Relaxed structures: TlBiSeTe

Films of TlBiSeTe with (11-20) faces were cut to different thicknesses. Each has the bulk's composition, and bare surfaces. Indices refer to the conventional cell of the ordered crystal (R3m). The in-plane lattice was held at the bulk's, and all atoms relaxed.

TlBiSeTe (R3m), relaxed in PBEsol (GPAW):
{"group": "R3m", "cell": {"a": 4.364, "c": 22.572}, "sites": [["Bi", "3a", 0, 0, 0.9948], ["Se", "3a", 0, 0, 0.2564], ["Te", "3a", 0, 0, 0.7411], ["Tl", "3a", 0, 0, 0.5077]]}

The (11-20) surface of TlBiSeTe (R3m), 4.4 Å film, relaxed in PBEsol (GPAW):
8
Lattice="7.9348 -0.0089 0 -2.392 7.17 0 0 0 15.1841" pbc="T T F"
Tl 3.871 0.053 6.396
Te 4.299 5.367 6.514
Se 1.267 1.768 6.797
Bi -1.123 3.553 6.828
Se 0.071 5.353 8.387
Bi -2.319 7.138 8.356
Te 5.495 1.782 8.671
Tl 2.675 3.638 8.788

The (11-20) surface of TlBiSeTe (R3m), 6.6 Å film, relaxed in PBEsol (GPAW):
12
Lattice="7.9348 -0.0089 0 -2.392 7.17 0 0 0 17.3682" pbc="T T F"
Te 4.452 5.388 6.448
Tl 1.211 7.124 6.466
Se 1.437 1.71 6.692
Bi 6.654 3.724 6.683
Bi 0.239 0.185 8.684
Te 5.477 1.696 8.684
Tl 2.75 3.583 8.684
Se 0.056 5.19 8.684
Se 1.437 1.71 10.676
Bi 6.654 3.724 10.685
Te 4.452 5.388 10.92
Tl 1.211 7.124 10.903

The (11-20) surface of TlBiSeTe (R3m), 8.7 Å film, relaxed in PBEsol (GPAW):
16
Lattice="7.9348 -0.0089 0 -2.392 7.17 0 0 0 19.5523" pbc="T T F"
Te 4.344 5.392 6.459
Tl 1.392 7.142 6.48
Se 1.272 1.765 6.637
Bi -1.087 3.636 6.812
Bi 0.094 0.028 8.401
Te 5.504 1.797 8.622
Tl 2.673 3.583 8.569
Se 0.046 5.311 8.615
Se 1.242 1.726 10.937
Te 4.308 5.382 10.93
Tl 3.869 -0.002 10.983
Bi -1.102 3.613 11.151
Bi 0.109 0.051 12.74
Se 0.076 5.35 12.915
Te 5.54 1.807 13.093
Tl 2.588 3.557 13.073
